Relaxed structures: RuCoAl2

The Co and Ru atoms of RuCoAl2 were arranged in different patterns on the sites that they share. All patterns used one cell of 16 atoms with 8 of these sites, and the atoms and the lattice relaxed.

RuCoAl2 (P4/mmm), P4/mmm order with 33% unlike pairs, relaxed in PBEsol (VASP):
{"group": "P4/mmm", "cell": {"a": 2.911, "c": 5.799}, "sites": [["Al", "2g", 0, 0, 0.2416], ["Co", "1c", 0.5, 0.5, 0], ["Ru", "1d", 0.5, 0.5, 0.5]]}

RuCoAl2 (P4/mmm), P4/mmm order with 67% unlike pairs, relaxed in PBEsol (VASP):
{"group": "P4/mmm", "cell": {"a": 4.088, "c": 2.949}, "sites": [["Al", "2f", 0, 0.5, 0], ["Co", "1d", 0.5, 0.5, 0.5], ["Ru", "1b", 0, 0, 0.5]]}
